Computed properties of Lu2PdPtSi2 (Pc)

Lu2PdPtSi2 was built from GdPtSi (I41md) by replacing Gd by Lu, then replacing 50% of the Pt by Pd in an ordered pattern.

The geometry is from r2SCAN (VASP, 500 eV cutoff) under symmetry constraints. Single-point runs followed with BEEF-vdW (VASP). Values from PBEsol (VASP) and the machine-learned potential PET-MAD-S 1.6 follow a separate relaxation.

Computing times, on virtual CPUs of a shared Intel Xeon server
Method | k-points | One run
r2SCAN (VASP) | 6×6×6 | not given
r2SCAN (GPAW) | 6×6×6 | 13 min on 8 CPUs
PBEsol (VASP) | 6×6×6 | not given
BEEF-vdW (VASP) | 6×6×6 | not given
PET-MAD-S 1.6 | n/a | under 1 s on 1 CPU
One run is the wall time to compute the 12-atom cell from scratch, at fixed geometry with those k-points, plus any analysis of its bands, orbitals and charges, which differs between methods.

BEEF-vdW is a GGA with nonlocal correlation for dispersion forces, fitted with surface chemistry in mind. The density of states is a broadened average over interpolated bands, and can be 20% or more from the value at the Fermi level itself.

Method | Formation energy (eV/atom) | Volume per atom (Å³) | Bulk modulus (GPa) | Density of states within 0.4 eV of E_F (states/eV per atom)
r2SCAN | −1.074 | 19.23 | n/a | 0.51
PBEsol | −1.012 | 18.85 | n/a | 0.57
PET-MAD-S 1.6 | −1.060 | 18.95 | 114 | n/a
BEEF-vdW | n/a | n/a | n/a | 0.56

It has no band gap in r2SCAN.

At 0 K, PET-MAD-S 1.6 finds no imaginary vibration in a supercell of 48 atoms.

{"space_group": "Pc (No. 7)", "abc_angstrom": [5.685, 5.685, 7.688], "angles": [90, 111.73, 90], "sites": [["Si", "2a", 0.9194, 0.1249, 0.839], ["Si", "2a", 0.4202, 0.3756, 0.3404], ["Lu", "2a", 0.9996, 0.6244, 0.0002], ["Lu", "2a", 0.501, 0.1255, 0.0012], ["Pt", "2a", 0.5842, 0.625, 0.1702], ["Pd", "2a", 0.0861, 0.125, 0.1698]]}